Relaxed structures: AuCrO2

The amount of Zn in AuCrO2 was varied, by putting it in place of one Au atom in cells of 28 and 16 atoms. In each cell the atoms and the lattice relaxed.

Zn substituting for Au in AuCrO2 (R-3m), 14.3% Zn, spin-polarized, relaxed in PBE (VASP):
{"group": "R-3", "cell": {"a": 7.971, "c": 18.615}, "sites": [["Au", "18f", 0.0537, 0.808, 0.6664], ["Cr", "3b", 0, 0, 0.5], ["Cr", "18f", 0.0474, 0.8106, 0.167], ["O", "6c", 0, 0, 0.1144], ["O", "18f", 0.0487, 0.8086, 0.7796], ["O", "18f", 0.0487, 0.8096, 0.5532], ["Zn", "3a", 0, 0, 0]]}

Zn substituting for Au in AuCrO2 (R-3m), 25% Zn, spin-polarized, relaxed in PBE (VASP):
{"group": "R-3m", "cell": {"a": 6.005, "c": 18.641}, "sites": [["Au", "9e", 0, 0.5, 0], ["Cr", "3b", 0, 0, 0.5], ["Cr", "9d", 0, 0.5, 0.5], ["O", "6c", 0, 0, 0.1131], ["O", "18h", 0.0008, 0.5004, 0.1131], ["Zn", "3a", 0, 0, 0]]}
